Relaxed structures: Si

The amount of Bi in Si was varied, by putting it in place of one Si atom in cells of 64, 32 and 16 atoms. In each cell the atoms and the lattice relaxed.

Si (Ia-3), relaxed in LDA (ABINIT):
{"group": "Ia-3", "cell": {"a": 6.557}, "sites": [["Si", "16c", 0.1476, 0.1476, 0.1476]]}

Si (Ia-3), relaxed in SCAN (VASP):
{"group": "Ia-3", "cell": {"a": 6.627}, "sites": [["Si", "16c", 0.1493, 0.1493, 0.1493]]}

Bi substituting for Si in Si (Ia-3), 1.56% Bi, relaxed in r2SCAN (our DFT code):
{"group": "R3", "cell": {"a": 18.892, "c": 11.534}, "sites": [["Bi", "3a", 0, 0, 0.1003], ["Si", "3a", 0, 0, 0.4051], ["Si", "3a", 0, 0, 0.6119], ["Si", "3a", 0, 0, 0.8654], ["Si", "9b", 0.0001, 0.5012, 0.5996], ["Si", "9b", 0.0002, 0.5002, 0.1015], ["Si", "9b", 0.0156, 0.1336, 0.6333], ["Si", "9b", 0.0166, 0.6331, 0.1329], ["Si", "9b", 0.017, 0.6342, 0.6332], ["Si", "9b", 0.0195, 0.1484, 0.137], ["Si", "9b", 0.0333, 0.2172, 0.468], ["Si", "9b", 0.0339, 0.2196, 0.9624], ["Si", "9b", 0.048, 0.3485, 0.701], ["Si", "9b", 0.0498, 0.8476, 0.2023], ["Si", "9b", 0.051, 0.3491, 0.2016], ["Si", "9b", 0.0515, 0.8497, 0.6987], ["Si", "9b", 0.1323, 0.1159, 0.3671], ["Si", "9b", 0.1336, 0.1187, 0.8646], ["Si", "9b", 0.1503, 0.699, 0.2002], ["Si", "9b", 0.151, 0.6997, 0.7003], ["Si", "9b", 0.1661, 0.8311, 0.2337], ["Si", "9b", 0.1667, 0.3348, 0.7315], ["Si", "9b", 0.1819, 0.4636, 0.9707], ["Si", "9b", 0.1837, 0.466, 0.4663]]}

Bi substituting for Si in Si (Ia-3), 1.56% Bi, relaxed in PBEsol (our DFT code):
{"group": "R3", "cell": {"a": 18.744, "c": 11.454}, "sites": [["Bi", "3a", 0, 0, 0.8478], ["Si", "3a", 0, 0, 0.1537], ["Si", "3a", 0, 0, 0.3664], ["Si", "3a", 0, 0, 0.6015], ["Si", "9b", 0.0003, 0.5015, 0.3488], ["Si", "9b", 0.0144, 0.1331, 0.3822], ["Si", "9b", 0.0155, 0.6325, 0.8825], ["Si", "9b", 0.0159, 0.6337, 0.3828], ["Si", "9b", 0.019, 0.1482, 0.8873], ["Si", "9b", 0.0332, 0.2183, 0.2193], ["Si", "9b", 0.0353, 0.2175, 0.71], ["Si", "9b", 0.048, 0.3495, 0.45], ["Si", "9b", 0.0484, 0.8462, 0.9541], ["Si", "9b", 0.0496, 0.3453, 0.9529], ["Si", "9b", 0.0514, 0.8482, 0.4486], ["Si", "9b", 0.1309, 0.1215, 0.6172], ["Si", "9b", 0.132, 0.1153, 0.1176], ["Si", "9b", 0.1515, 0.6996, 0.9505], ["Si", "9b", 0.1522, 0.6998, 0.4515], ["Si", "9b", 0.1652, 0.8306, 0.9844], ["Si", "9b", 0.1665, 0.3356, 0.4775], ["Si", "9b", 0.1669, 0.3339, 0.1887], ["Si", "9b", 0.1795, 0.4622, 0.721], ["Si", "9b", 0.1865, 0.468, 0.2168]]}

Bi substituting for Si in Si (Ia-3), 1.56% Bi, relaxed in optPBE-vdW (VASP):
{"group": "R3", "cell": {"a": 19.059, "c": 11.626}, "sites": [["Bi", "3a", 0, 0, 0.8567], ["Si", "3a", 0, 0, 0.1529], ["Si", "3a", 0, 0, 0.3559], ["Si", "3a", 0, 0, 0.6258], ["Si", "9b", 0.0001, 0.5001, 0.8505], ["Si", "9b", 0.0159, 0.6328, 0.8826], ["Si", "9b", 0.0165, 0.1337, 0.3837], ["Si", "9b", 0.017, 0.6342, 0.3832], ["Si", "9b", 0.0191, 0.15, 0.8868], ["Si", "9b", 0.0334, 0.2173, 0.2187], ["Si", "9b", 0.0338, 0.2207, 0.7126], ["Si", "9b", 0.0472, 0.3476, 0.4513], ["Si", "9b", 0.05, 0.8479, 0.9512], ["Si", "9b", 0.0511, 0.8493, 0.4489], ["Si", "9b", 0.0513, 0.3489, 0.9517], ["Si", "9b", 0.1329, 0.1163, 0.1161], ["Si", "9b", 0.1338, 0.1181, 0.6144], ["Si", "9b", 0.1496, 0.6984, 0.9492], ["Si", "9b", 0.1511, 0.6997, 0.4498], ["Si", "9b", 0.1655, 0.8321, 0.6835], ["Si", "9b", 0.1658, 0.8306, 0.9826], ["Si", "9b", 0.1667, 0.3348, 0.482], ["Si", "9b", 0.1812, 0.4632, 0.7213], ["Si", "9b", 0.1832, 0.466, 0.216]]}

Bi substituting for Si in Si (Ia-3), 1.56% Bi, relaxed in LDA (CP2K):
{"group": "R3", "cell": {"a": 18.639, "c": 11.38}, "sites": [["Bi", "3a", 0, 0, 0.0982], ["Si", "3a", 0, 0, 0.4045], ["Si", "3a", 0, 0, 0.6169], ["Si", "3a", 0, 0, 0.8544], ["Si", "9b", 0, 0.5001, 0.104], ["Si", "9b", 0.0002, 0.5014, 0.5998], ["Si", "9b", 0.0144, 0.1331, 0.6325], ["Si", "9b", 0.0162, 0.634, 0.6326], ["Si", "9b", 0.0163, 0.6329, 0.1325], ["Si", "9b", 0.0198, 0.1483, 0.1372], ["Si", "9b", 0.0335, 0.217, 0.4676], ["Si", "9b", 0.0347, 0.2186, 0.9612], ["Si", "9b", 0.0478, 0.3487, 0.7008], ["Si", "9b", 0.049, 0.8461, 0.204], ["Si", "9b", 0.0505, 0.3479, 0.2019], ["Si", "9b", 0.0518, 0.8491, 0.699], ["Si", "9b", 0.1317, 0.1159, 0.3679], ["Si", "9b", 0.1322, 0.1201, 0.8661], ["Si", "9b", 0.1514, 0.6994, 0.201], ["Si", "9b", 0.1516, 0.6998, 0.7012], ["Si", "9b", 0.166, 0.8309, 0.2335], ["Si", "9b", 0.1666, 0.3353, 0.7292], ["Si", "9b", 0.1813, 0.4632, 0.9703], ["Si", "9b", 0.1846, 0.4666, 0.4665]]}

Bi substituting for Si in Si (Ia-3), 3.12% Bi, relaxed in r2SCAN (our DFT code):
{"group": "R3", "cell": {"a": 9.494, "c": 23.095}, "sites": [["Bi", "3a", 0, 0, 0.8214], ["Si", "3a", 0, 0, 0.0713], ["Si", "3a", 0, 0, 0.1735], ["Si", "3a", 0, 0, 0.3242], ["Si", "3a", 0, 0, 0.4249], ["Si", "3a", 0, 0, 0.5765], ["Si", "3a", 0, 0, 0.6772], ["Si", "3a", 0, 0, 0.9365], ["Si", "9b", 0.0253, 0.7614, 0.1911], ["Si", "9b", 0.0286, 0.7655, 0.441], ["Si", "9b", 0.0315, 0.7652, 0.9423], ["Si", "9b", 0.0332, 0.7673, 0.6924], ["Si", "9b", 0.0736, 0.368, 0.4738], ["Si", "9b", 0.0996, 0.4045, 0.7229], ["Si", "9b", 0.1022, 0.4023, 0.9743], ["Si", "9b", 0.1092, 0.3996, 0.2269]]}

Bi substituting for Si in Si (Ia-3), 3.12% Bi, relaxed in PBEsol (our DFT code):
{"group": "R3", "cell": {"a": 9.423, "c": 22.948}, "sites": [["Bi", "3a", 0, 0, 0.8228], ["Si", "3a", 0, 0, 0.0694], ["Si", "3a", 0, 0, 0.1734], ["Si", "3a", 0, 0, 0.3234], ["Si", "3a", 0, 0, 0.4256], ["Si", "3a", 0, 0, 0.5762], ["Si", "3a", 0, 0, 0.6783], ["Si", "3a", 0, 0, 0.9408], ["Si", "9b", 0.0222, 0.7607, 0.1905], ["Si", "9b", 0.0245, 0.7634, 0.4405], ["Si", "9b", 0.0285, 0.7633, 0.9418], ["Si", "9b", 0.0301, 0.7657, 0.6919], ["Si", "9b", 0.0732, 0.3673, 0.474], ["Si", "9b", 0.0989, 0.4045, 0.7229], ["Si", "9b", 0.1019, 0.4029, 0.9745], ["Si", "9b", 0.1092, 0.3999, 0.2273]]}

Bi substituting for Si in Si (Ia-3), 3.12% Bi, relaxed in optPBE-vdW (VASP):
{"group": "R3", "cell": {"a": 9.576, "c": 23.271}, "sites": [["Bi", "3a", 0, 0, 0.8209], ["Si", "3a", 0, 0, 0.0715], ["Si", "3a", 0, 0, 0.1737], ["Si", "3a", 0, 0, 0.3241], ["Si", "3a", 0, 0, 0.4251], ["Si", "3a", 0, 0, 0.5764], ["Si", "3a", 0, 0, 0.6771], ["Si", "3a", 0, 0, 0.9366], ["Si", "9b", 0.0248, 0.7609, 0.1911], ["Si", "9b", 0.0288, 0.7656, 0.441], ["Si", "9b", 0.0314, 0.7654, 0.9423], ["Si", "9b", 0.0334, 0.7675, 0.6924], ["Si", "9b", 0.0723, 0.3667, 0.4739], ["Si", "9b", 0.0999, 0.4048, 0.7229], ["Si", "9b", 0.1023, 0.4022, 0.9743], ["Si", "9b", 0.1099, 0.3995, 0.227]]}

Bi substituting for Si in Si (Ia-3), 3.12% Bi, relaxed in HSE06 (VASP):
{"group": "R3", "cell": {"a": 9.445, "c": 23.025}, "sites": [["Bi", "3a", 0, 0, 0.8214], ["Si", "3a", 0, 0, 0.0718], ["Si", "3a", 0, 0, 0.1738], ["Si", "3a", 0, 0, 0.3243], ["Si", "3a", 0, 0, 0.4251], ["Si", "3a", 0, 0, 0.5762], ["Si", "3a", 0, 0, 0.6769], ["Si", "3a", 0, 0, 0.9361], ["Si", "9b", 0.0244, 0.7606, 0.1911], ["Si", "9b", 0.0283, 0.7652, 0.4411], ["Si", "9b", 0.0302, 0.7646, 0.9423], ["Si", "9b", 0.0329, 0.7673, 0.6925], ["Si", "9b", 0.0731, 0.3682, 0.4738], ["Si", "9b", 0.0995, 0.405, 0.7228], ["Si", "9b", 0.1024, 0.4022, 0.9742], ["Si", "9b", 0.1089, 0.3993, 0.2269]]}

Bi substituting for Si in Si (Ia-3), 3.12% Bi, relaxed in LDA (CP2K):
{"group": "R3", "cell": {"a": 9.366, "c": 22.803}, "sites": [["Bi", "3a", 0, 0, 0.8223], ["Si", "3a", 0, 0, 0.0701], ["Si", "3a", 0, 0, 0.1737], ["Si", "3a", 0, 0, 0.3235], ["Si", "3a", 0, 0, 0.4254], ["Si", "3a", 0, 0, 0.5759], ["Si", "3a", 0, 0, 0.6778], ["Si", "3a", 0, 0, 0.9393], ["Si", "9b", 0.0239, 0.7614, 0.1908], ["Si", "9b", 0.025, 0.7636, 0.4406], ["Si", "9b", 0.0293, 0.7637, 0.9419], ["Si", "9b", 0.0308, 0.7661, 0.692], ["Si", "9b", 0.0742, 0.3679, 0.4739], ["Si", "9b", 0.099, 0.4044, 0.7231], ["Si", "9b", 0.1017, 0.4027, 0.9746], ["Si", "9b", 0.1084, 0.4002, 0.2272]]}

Bi substituting for Si in Si (Ia-3), 6.25% Bi, relaxed in r2SCAN (our DFT code):
{"group": "R3", "cell": {"a": 9.634, "c": 11.544}, "sites": [["Bi", "3a", 0, 0, 0.3559], ["Si", "3a", 0, 0, 0.1235], ["Si", "3a", 0, 0, 0.6507], ["Si", "3a", 0, 0, 0.8561], ["Si", "9b", 0.0273, 0.2645, 0.6159], ["Si", "9b", 0.0291, 0.2633, 0.1161], ["Si", "9b", 0.076, 0.7067, 0.0548], ["Si", "9b", 0.1102, 0.7066, 0.5511]]}

Bi substituting for Si in Si (Ia-3), 6.25% Bi, relaxed in PBEsol (our DFT code):
{"group": "R3", "cell": {"a": 9.544, "c": 11.449}, "sites": [["Bi", "3a", 0, 0, 0.3494], ["Si", "3a", 0, 0, 0.1048], ["Si", "3a", 0, 0, 0.6498], ["Si", "3a", 0, 0, 0.8618], ["Si", "9b", 0.0179, 0.2584, 0.1202], ["Si", "9b", 0.026, 0.2621, 0.618], ["Si", "9b", 0.0807, 0.7143, 0.0564], ["Si", "9b", 0.1077, 0.7049, 0.5501]]}

Bi substituting for Si in Si (Ia-3), 6.25% Bi, relaxed in LDA (ABINIT):
{"group": "R3", "cell": {"a": 9.491, "c": 11.373}, "sites": [["Bi", "3a", 0, 0, 0.3499], ["Si", "3a", 0, 0, 0.1069], ["Si", "3a", 0, 0, 0.6506], ["Si", "3a", 0, 0, 0.8621], ["Si", "9b", 0.0201, 0.2596, 0.1194], ["Si", "9b", 0.0255, 0.262, 0.6178], ["Si", "9b", 0.0799, 0.7126, 0.056], ["Si", "9b", 0.1083, 0.7059, 0.5504]]}

Bi substituting for Si in Si (Ia-3), 6.25% Bi, relaxed in optPBE-vdW (VASP):
{"group": "R3", "cell": {"a": 9.724, "c": 11.639}, "sites": [["Bi", "3a", 0, 0, 0.3566], ["Si", "3a", 0, 0, 0.1229], ["Si", "3a", 0, 0, 0.6502], ["Si", "3a", 0, 0, 0.8552], ["Si", "9b", 0.027, 0.2647, 0.6159], ["Si", "9b", 0.029, 0.2629, 0.1163], ["Si", "9b", 0.075, 0.7072, 0.055], ["Si", "9b", 0.1111, 0.7073, 0.5511]]}

Bi substituting for Si in Si (Ia-3), 6.25% Bi, relaxed in SCAN (VASP):
{"group": "R3", "cell": {"a": 9.604, "c": 11.504}, "sites": [["Bi", "3a", 0, 0, 0.3561], ["Si", "3a", 0, 0, 0.1218], ["Si", "3a", 0, 0, 0.6512], ["Si", "3a", 0, 0, 0.857], ["Si", "9b", 0.0258, 0.2639, 0.6155], ["Si", "9b", 0.03, 0.2636, 0.1152], ["Si", "9b", 0.074, 0.7055, 0.0554], ["Si", "9b", 0.1111, 0.7076, 0.5519]]}

Bi substituting for Si in Si (Ia-3), 6.25% Bi, relaxed in HSE06 (VASP):
{"group": "R3", "cell": {"a": 9.564, "c": 11.521}, "sites": [["Bi", "3a", 0, 0, 0.3562], ["Si", "3a", 0, 0, 0.1239], ["Si", "3a", 0, 0, 0.6495], ["Si", "3a", 0, 0, 0.8549], ["Si", "9b", 0.0258, 0.2635, 0.6162], ["Si", "9b", 0.027, 0.2624, 0.1164], ["Si", "9b", 0.0764, 0.707, 0.0548], ["Si", "9b", 0.1103, 0.7067, 0.551]]}
